Relaxed structures: CoAg3Cu2Sn6

A uniaxial stress strained CoAg3Cu2Sn6 along [11-20]. Positive strain is tensile. Indices refer to the conventional cell of the ordered crystal (P-3m1). The atoms and the rest of the lattice relaxed, so that the only stress is the imposed one.

CoAg3Cu2Sn6 (P-3m1), +1% uniaxial strain along [11-20], relaxed in PBEsol:
{"group": "C2/m", "cell": {"a": 7.142, "b": 4.192, "c": 15.99, "beta": 90.01}, "sites": [["Ag", "2c", 0, 0, 0.5], ["Ag", "4i", 0.0001, 0, 0.6804], ["Co", "2a", 0, 0, 0], ["Cu", "4i", 0.0011, 0, 0.1523], ["Sn", "4i", 0.1634, 0.5, 0.7741], ["Sn", "4i", 0.1637, 0.5, 0.4103], ["Sn", "4i", 0.1653, 0.5, 0.0684]]}

CoAg3Cu2Sn6 (P-3m1), +2% uniaxial strain along [11-20], relaxed in PBEsol:
{"group": "C2/m", "cell": {"a": 7.1, "b": 4.233, "c": 15.963, "beta": 90.03}, "sites": [["Ag", "2c", 0, 0, 0.5], ["Ag", "4i", 0.0001, 0, 0.6803], ["Co", "2a", 0, 0, 0], ["Cu", "4i", 0.0023, 0, 0.1523], ["Sn", "4i", 0.1602, 0.5, 0.774], ["Sn", "4i", 0.1609, 0.5, 0.4104], ["Sn", "4i", 0.1641, 0.5, 0.0683]]}

CoAg3Cu2Sn6 (P-3m1), +3% uniaxial strain along [11-20], relaxed in PBEsol:
{"group": "C2/m", "cell": {"a": 7.061, "b": 4.275, "c": 15.934, "beta": 90.04}, "sites": [["Ag", "2c", 0, 0, 0.5], ["Ag", "4i", 0.0001, 0, 0.6803], ["Co", "2a", 0, 0, 0], ["Cu", "4i", 0.0036, 0, 0.1524], ["Sn", "4i", 0.1569, 0.5, 0.7738], ["Sn", "4i", 0.158, 0.5, 0.4104], ["Sn", "4i", 0.1631, 0.5, 0.0683]]}

CoAg3Cu2Sn6 (P-3m1), +3% uniaxial strain along [11-20], other dimensions held, relaxed in PBEsol:
{"group": "C2/m", "cell": {"a": 7.189, "b": 4.275, "c": 16.015, "beta": 90.0}, "sites": [["Ag", "2c", 0, 0, 0.5], ["Ag", "4i", 0, 0, 0.3195], ["Co", "2a", 0, 0, 0], ["Cu", "4i", 0.0023, 0, 0.8479], ["Sn", "4i", 0.1606, 0.5, 0.2259], ["Sn", "4i", 0.1615, 0.5, 0.5895], ["Sn", "4i", 0.1645, 0.5, 0.9322]]}
